Crystal record: MgHgZnS3 (Cm)

This crystal was modelled from MgHgZnTe3 (Cm; itself made from ZnTe by substitution) by replacing Te by S.

How was it computed?
The geometry is from r2SCAN (our DFT code, 500 eV cutoff) under symmetry constraints. Single-point runs followed with the hybrid HSE06 (VASP).

Computing times, on virtual CPUs of a shared AMD EPYC server
Method | k-points | One run
r2SCAN (our DFT code) | 7×5×7 | 92 s on 1 CPU
r2SCAN+D3(BJ) (our DFT code) | 7×5×7 | 38 s on 1 CPU
HSE06 (VASP) | 4×3×4 | not given
One run is the wall time to compute the 6-atom cell from scratch, at fixed geometry with those k-points, plus any analysis of its bands, orbitals and charges, which differs between methods.

Spin-orbit coupling is left out of the properties listed below, though the crystal holds Hg. The formation energy's elemental references include the S8 molecule. For the thermal conductivity, force constants were fitted to randomly displaced supercells, with k-meshes of their own, for the phonons' Boltzmann equation with three-phonon, four-phonon and isotope scattering. The crystal is perfect, ordered and at its 0 K volume, and conduction and scattering by electrons are left out. With r2SCAN or PBEsol, half of about 90 measured crystals came within a fifth and nine in ten within a factor of 2, not counting the softest and most anharmonic, for which no value is given. Heat that tunnels between modes is added, by Wigner's formula. A random alloy can conduct several times less than an ordered one, and tens of times less if its masses differ widely. A learned potential lacks long-range dipole forces, and is typically 10 to 25% from DFT.

What does the calculation predict?
Band gap (eV): r2SCAN gives 1.77, HSE06 gives 2.39
Formation energy (eV/atom): r2SCAN gives −0.952
Volume per atom (Å³): r2SCAN gives 22.57
Mean lattice thermal conductivity at 300 K (W/(m K)): r2SCAN gives 2.86

In r2SCAN the gap is direct; the valence edge is mainly S p. With a new fit of force constants to other supercells, with denser k-meshes, and a denser mesh of phonons, r2SCAN gives a mean lattice thermal conductivity at 300 K of 3.09 W/(m K).

What is known of its stability?
At 0 K, r2SCAN finds no imaginary vibration at the zone centre.

Where are the atoms?
The crystal is monoclinic, Cm (No. 8), with a = 13.249 Å, b = 3.983 Å, c = 5.673 Å, β = 115.2°. Its sites are Mg 2a (0.9967, 0, 0.494); Zn 2a (0.3344, 0, 0.835); S 2a (0.4890, 0, 0.239), 2a (0.8398, 0, 0.615), 2a (0.1705, 0, 0.892); Hg 2a (0.6696, 0, 0.175).